Mo3Co4Sn2 (P-3m1)

Mo3Co4Sn2 was built from Fe3Co4Ge2 (P-3m1) by replacing Ge by Sn, then replacing Fe by Mo.

PBEsol: plane-wave DFT (our DFT code), gave the structure
HSE06: hybrid DFT (our DFT code), relaxed for itself
PET-OMat-S: machine-learned potential, relaxed for itself
r2SCAN: meta-GGA DFT (GPAW), at the PBEsol geometry

Computing times, on virtual CPUs of a shared AMD EPYC server
Method | k-points | One run
PBEsol (our DFT code) | 9×9×4 | 75 s on 1 CPU
r2SCAN (GPAW) | 9×9×4 | not given
HSE06 (our DFT code) | 9×9×4 | 1.7 min on 16 CPUs
PET-OMat-S | n/a | under 1 s on 1 CPU
PBEsol+DMFT (w2dynamics) | 10×10×6 | not given
One run is the wall time to compute the 9-atom cell from scratch, at fixed geometry with those k-points, plus any analysis of its bands, orbitals and charges, which differs between methods. DMFT's k-points and times are for primitive cells, which can have fewer atoms, and one run covers its bands and all the iterations of its loop.

HSE06 tends to make a metal's bands too wide and its moments too large, so a GGA is often nearer to measurement. The density of states is a broadened average over interpolated bands, and can be 20% or more from the value at the Fermi level itself. Bulk Mo3Co4Sn2 was computed with parallel spins. At its relaxed geometry under PBEsol, the lower of two antiparallel starts ends within 15 meV per magnetic atom, so the true order is left open.

The crystal is trigonal (P-3m1). Its primitive cell in fractional coordinates:
a, b, c = 4.262, 4.262, 7.994 Å; α, β, γ = 90°, 90°, 120°
Mo 0 0 0
Mo 0.3333 0.6667 0.4398
Mo 0.6667 0.3333 0.5602
Co 0 0 0.3357
Co 0 0 0.6643
Co 0.3333 0.6667 0.1142
Co 0.6667 0.3333 0.8858
Sn 0.3333 0.6667 0.788
Sn 0.6667 0.3333 0.212

Property | PBEsol | HSE06 | PET-OMat-S | r2SCAN
Formation energy (eV/atom) | 0.155 | n/a | 0.177 | n/a
Spin moment per atom (μB) | 0.64 | 0.85 | n/a | 0.80
Volume per atom (Å³) | 13.97 | n/a | 14.51 | n/a
Density of states at E_F (states/eV per atom) | 1.09 | 0.38 | n/a | 0.56

It has no band gap in PBEsol, and the states at the Fermi level are mainly Co d and Mo d. It has none in HSE06 either. Dynamical mean-field theory (PBEsol+DMFT in w2dynamics; U = 7.3 eV and J = 0.88 eV on Co d; U = 3.2 eV and J = 0.53 eV on Mo d) describes the paramagnet at 600 K. Such results depend on U and J. The paramagnet is a metal whose quasiparticles are damped, so its mass enhancement is rough. It has a mass enhancement of 1.9 and unscreened d moments of up to 0.8 μB.

At 0 K, PET-OMat-S finds almost no stiffness against one strain. In PBEsol it is unstable against its elements.